Crystal record: Co3Pd (Imm2)

The starting structure is that of Co (P6_3/mmc), with 1/4 of the Co replaced by Pd in one ordered arrangement.

We optimised the atoms and lattice with plane-wave PBEsol in Quantum ESPRESSO, keeping the symmetry. For comparison we relaxed it with the machine-learned potential SevenNet-l3i5.

Computing times, on virtual CPUs of a shared server
Method | k-points | One run
PBEsol (Quantum ESPRESSO) | 14×14×14 | 2.1 min on 16 CPUs
SevenNet-l3i5 | n/a | under 1 s on 1 CPU
One run is the wall time to compute the 4-atom cell from scratch, at fixed geometry with those k-points, plus any analysis of its bands, orbitals and charges, which differs between methods.

The density of states is a broadened average over interpolated bands, and can be 20% or more from the value at the Fermi level itself. The Fermi velocity is from interpolated bands, which at times puts it 10 to 20% too low. Bulk Co3Pd was computed with parallel spins. At its relaxed geometry under PBEsol, one antiparallel start ends about 245 meV per magnetic atom higher, and no other order was tried.

The crystal is orthorhombic (Imm2). Its primitive cell in extended XYZ format, in Å:
4
Lattice="-2.5758 0 0 0 0 -4.4025 1.2879 -4.1047 -2.2012" pbc="T T T"
Co -1.288 -1.995 -3.643
Co 0 -2.109 -1.442
Co 0 0 -2.948
Pd -1.288 0 -0.773

Property | Method and value
Formation energy (eV/atom) | PBEsol gives 0.082, SevenNet-l3i5 gives 0.057
Spin moment per atom (μB) | PBEsol gives 1.42
Volume per atom (Å³) | PBEsol gives 11.64, SevenNet-l3i5 gives 12.31
Bulk modulus (GPa) | SevenNet-l3i5 gives 177
Density of states at E_F (states/eV per atom) | PBEsol gives 0.90
Mean Fermi velocity (10⁵ m/s) | PBEsol gives 3.4

It has no band gap in PBEsol, and the states at the Fermi level are mainly Co d. The force field MEAM disagrees on the bulk modulus, giving 275 GPa.

At 0 K, SevenNet-l3i5 finds it unstable, with imaginary vibration in a supercell of 64 atoms (down to 33i cm⁻¹). In PBEsol it is unstable against its elements.